Relaxed structures: Fe16CoPt11Ni4

A second Co atom was put on Pt sites at different distances from the first, in Co-doped Fe4Pt3Ni. All runs used one cell of 32 atoms, in which the atoms and the lattice relaxed.

Fe16CoPt11Ni4 (Cm), spin-polarized, relaxed in r2SCAN:
{"group": "Cm", "cell": {"a": 15.076, "b": 7.602, "c": 8.243, "beta": 117.21}, "sites": [["Co", "2a", 0.3762, 0, 0.4929], ["Fe", "2a", 0.0511, 0.5, 0.7434], ["Fe", "2a", 0.0573, 0, 0.7496], ["Fe", "2a", 0.1816, 0.5, 0.2487], ["Fe", "2a", 0.1866, 0, 0.251], ["Fe", "2a", 0.3189, 0.5, 0.7523], ["Fe", "2a", 0.322, 0, 0.7461], ["Fe", "2a", 0.4392, 0, 0.2565], ["Fe", "2a", 0.4423, 0.5, 0.2485], ["Fe", "4b", 0.0581, 0.2493, 0.2514], ["Fe", "4b", 0.1822, 0.2522, 0.7488], ["Fe", "4b", 0.3202, 0.2405, 0.2579], ["Fe", "4b", 0.4405, 0.2465, 0.7444], ["Ni", "2a", 0.0005, 0, 0.0006], ["Ni", "2a", 0.0007, 0.5, 0.0038], ["Ni", "4b", 0.4999, 0.2501, 0.5006], ["Pt", "2a", 0.1206, 0.5, 0.5058], ["Pt", "2a", 0.1229, 0, 0.5068], ["Pt", "2a", 0.249, 0, 0.9946], ["Pt", "2a", 0.2505, 0.5, 0.0032], ["Pt", "2a", 0.3779, 0.5, 0.4917], ["Pt", "4b", 0.1211, 0.2504, 0.0048], ["Pt", "4b", 0.2508, 0.2489, 0.4997], ["Pt", "4b", 0.3787, 0.2489, 0.9946]]}

Fe16CoPt11Ni4 (Cm), spin-polarized, relaxed in PBEsol:
{"group": "Cm", "cell": {"a": 14.808, "b": 7.423, "c": 8.23, "beta": 116.68}, "sites": [["Co", "2a", 0.3786, 0, 0.4986], ["Fe", "2a", 0.0541, 0.5, 0.7432], ["Fe", "2a", 0.0597, 0, 0.749], ["Fe", "2a", 0.1838, 0.5, 0.2494], ["Fe", "2a", 0.1876, 0, 0.2505], ["Fe", "2a", 0.3162, 0.5, 0.7515], ["Fe", "2a", 0.3189, 0, 0.748], ["Fe", "2a", 0.4379, 0, 0.2578], ["Fe", "2a", 0.4402, 0.5, 0.2497], ["Fe", "4b", 0.0601, 0.2497, 0.2508], ["Fe", "4b", 0.1837, 0.2514, 0.7479], ["Fe", "4b", 0.3179, 0.2416, 0.2569], ["Fe", "4b", 0.4392, 0.2442, 0.7452], ["Ni", "2a", 0.0004, 0.5, 0.002], ["Ni", "2a", 0.4998, 0.5, 0.9991], ["Ni", "4b", 0.4989, 0.2475, 0.5003], ["Pt", "2a", 0.1202, 0.5, 0.5019], ["Pt", "2a", 0.1205, 0, 0.502], ["Pt", "2a", 0.2497, 0, 0.9973], ["Pt", "2a", 0.2502, 0.5, 0.0019], ["Pt", "2a", 0.3797, 0.5, 0.4971], ["Pt", "4b", 0.1198, 0.2502, 0.0011], ["Pt", "4b", 0.2517, 0.2467, 0.5], ["Pt", "4b", 0.38, 0.2492, 0.9983]]}

Fe8CoPt5Ni2 (P1), close pair, spin-polarized, relaxed in r2SCAN:
32
Lattice="0.0058 -7.5861 -0.0021 8.1609 -0.0065 -0.1154 -3.4029 3.7976 6.7577" pbc="T T T"
Ni 8.157 -0.007 -0.112
Ni 0.019 -3.797 0.002
Ni 4.083 -1.894 -0.045
Fe 5.729 -3.812 0.612
Fe 1.673 -5.705 0.746
Fe 5.732 0.023 0.682
Fe 1.65 -1.895 0.778
Pt -0.741 -5.688 1.649
Pt 3.307 -3.785 1.583
Pt -0.802 -1.895 1.634
Pt 3.301 -0.014 1.616
Fe 4.892 -5.672 2.365
Fe 0.839 -3.729 2.436
Fe 4.834 -1.922 2.401
Fe 0.833 -0.064 2.524
Co 2.384 -1.905 3.315
Pt 6.424 -0.01 3.25
Pt 2.374 1.892 3.328
Pt -1.653 -3.786 3.394
Fe 3.939 -3.739 4.202
Fe 3.833 -0.081 4.229
Fe 0.013 -1.799 4.275
Fe -0.083 1.82 4.306
Pt 1.443 -3.782 5.031
Pt 5.562 -1.89 5.003
Co 1.465 0.008 5.031
Pt 5.492 1.88 4.984
Fe 3.072 -1.867 5.833
Fe -0.907 0.023 5.913
Fe 3.058 1.869 5.877
Fe -0.989 -3.811 5.957
Ni 0.683 -1.897 6.686

Fe8CoPt5Ni2 (P1), close pair, spin-polarized, relaxed in PBEsol:
32
Lattice="0.0017 -7.3881 -0.0012 8.1882 -0.0019 -0.0033 -3.3216 3.6959 6.5977" pbc="T T T"
Ni 0.012 -3.695 0.002
Fe 5.723 -3.705 0.713
Fe 1.666 -5.546 0.799
Fe 1.646 -1.847 0.824
Fe 5.731 0.012 0.777
Pt -0.769 -5.54 1.581
Pt 3.299 -3.668 1.606
Pt 7.381 -1.848 1.57
Pt 3.298 -0.031 1.613
Fe 4.903 -5.53 2.416
Fe 0.847 -3.637 2.444
Fe 4.864 -1.86 2.46
Fe 0.84 -0.059 2.505
Pt -1.641 -3.691 3.302
Co 2.428 -1.833 3.308
Pt 6.509 -0.002 3.29
Pt 2.422 1.822 3.32
Fe 4.03 -3.637 4.151
Fe 0.054 -1.776 4.158
Fe 3.967 -0.063 4.179
Fe -0.008 1.789 4.196
Pt 1.563 -3.665 4.982
Pt -2.514 -1.839 5.024
Co 1.577 -0.017 4.981
Pt 5.63 1.84 5.006
Fe 3.182 -1.803 5.745
Fe -0.871 -3.707 5.81
Fe -0.798 0.014 5.783
Fe 3.176 1.804 5.789
Ni 4.863 -3.694 6.591
Ni 0.778 -1.826 6.58
Ni 0.786 1.831 6.582

Fe8CoPt5Ni2 (C2/m), middle pair, spin-polarized, relaxed in r2SCAN:
{"group": "C2/m", "cell": {"a": 15.165, "b": 7.602, "c": 8.135, "beta": 117.71}, "sites": [["Co", "4i", 0.1232, 0.5, 0.5078], ["Fe", "4i", 0.0526, 0, 0.7481], ["Fe", "4i", 0.053, 0.5, 0.7369], ["Fe", "4i", 0.1756, 0.5, 0.2534], ["Fe", "4i", 0.1836, 0, 0.2494], ["Fe", "8j", 0.0601, 0.2521, 0.2575], ["Fe", "8j", 0.1801, 0.2706, 0.7423], ["Ni", "2a", 0, 0, 0], ["Ni", "2b", 0, 0.5, 0], ["Ni", "4h", 0, 0.249, 0.5], ["Pt", "4f", 0.25, 0.25, 0.5], ["Pt", "4i", 0.1265, 0, 0.5193], ["Pt", "4i", 0.2454, 0, 0.98], ["Pt", "8j", 0.1208, 0.2514, 0.0033]]}

Fe8CoPt5Ni2 (C2/m), middle pair, spin-polarized, relaxed in PBEsol:
{"group": "C2/m", "cell": {"a": 14.777, "b": 7.399, "c": 8.175, "beta": 116.8}, "sites": [["Co", "4i", 0.1214, 0.5, 0.0019], ["Fe", "4i", 0.0564, 0.5, 0.237], ["Fe", "4i", 0.059, 0, 0.2491], ["Fe", "4i", 0.1809, 0.5, 0.7534], ["Fe", "4i", 0.1872, 0, 0.7506], ["Fe", "8j", 0.0607, 0.2558, 0.7558], ["Fe", "8j", 0.1816, 0.2613, 0.2423], ["Ni", "2c", 0, 0, 0.5], ["Ni", "2d", 0, 0.5, 0.5], ["Ni", "4g", 0, 0.2548, 0], ["Pt", "4e", 0.25, 0.25, 0], ["Pt", "4i", 0.121, 0, 0.0039], ["Pt", "4i", 0.2491, 0, 0.4942], ["Pt", "8j", 0.1199, 0.2509, 0.5015]]}

Fe8CoPt5Ni2 (P-1), far pair, spin-polarized, relaxed in r2SCAN:
{"group": "P-1", "cell": {"a": 7.612, "b": 8.157, "c": 8.444, "alpha": 114.28, "beta": 116.78, "gamma": 90.02}, "sites": [["Co", "2i", 0.001, 0.2427, 0.7526], ["Fe", "2i", 0.0552, 0.5049, 0.3549], ["Fe", "2i", 0.0652, 0.0065, 0.8782], ["Fe", "2i", 0.1753, 0.4988, 0.1064], ["Fe", "2i", 0.1828, 0.0052, 0.6323], ["Fe", "2i", 0.2946, 0.9918, 0.3589], ["Fe", "2i", 0.3127, 0.4951, 0.8839], ["Fe", "2i", 0.4336, 0.0021, 0.1148], ["Fe", "2i", 0.4462, 0.502, 0.638], ["Ni", "2i", 0.1261, 0.7538, 0.0016], ["Ni", "2i", 0.3747, 0.2499, 0.999], ["Pt", "2i", 0.1256, 0.2554, 0.5035], ["Pt", "2i", 0.2444, 0.255, 0.2413], ["Pt", "2i", 0.2506, 0.7422, 0.7536], ["Pt", "2i", 0.3732, 0.7533, 0.4991], ["Pt", "2i", 0.4968, 0.7581, 0.2442]]}

Fe8CoPt5Ni2 (P-1), far pair, spin-polarized, relaxed in PBEsol:
{"group": "P-1", "cell": {"a": 7.405, "b": 8.178, "c": 8.258, "alpha": 113.73, "beta": 116.63, "gamma": 90.02}, "sites": [["Co", "2i", 0.0036, 0.2487, 0.7576], ["Fe", "2i", 0.0572, 0.5015, 0.3605], ["Fe", "2i", 0.0634, 0.0069, 0.875], ["Fe", "2i", 0.1765, 0.4977, 0.1111], ["Fe", "2i", 0.1829, 0.0047, 0.63], ["Fe", "2i", 0.2987, 0.9942, 0.3648], ["Fe", "2i", 0.3088, 0.496, 0.8799], ["Fe", "2i", 0.4354, 0.0011, 0.1195], ["Fe", "2i", 0.4431, 0.502, 0.6329], ["Ni", "2i", 0.1238, 0.7516, 0.0032], ["Ni", "2i", 0.3712, 0.251, 0.998], ["Pt", "2i", 0.1237, 0.2527, 0.5043], ["Pt", "2i", 0.2442, 0.2511, 0.2401], ["Pt", "2i", 0.2536, 0.7472, 0.7589], ["Pt", "2i", 0.3695, 0.7517, 0.4964], ["Pt", "2i", 0.4949, 0.7526, 0.2403]]}

Fe4Pt3Ni (C2/m), spin-polarized, relaxed in r2SCAN:
{"group": "C2/m", "cell": {"a": 8.32, "b": 3.798, "c": 7.544, "beta": 116.99}, "sites": [["Fe", "4i", 0.2485, 0, 0.3648], ["Fe", "4i", 0.2493, 0, 0.8827], ["Ni", "2a", 0, 0, 0], ["Pt", "2c", 0, 0, 0.5], ["Pt", "4i", 0.0048, 0.5, 0.2422]]}
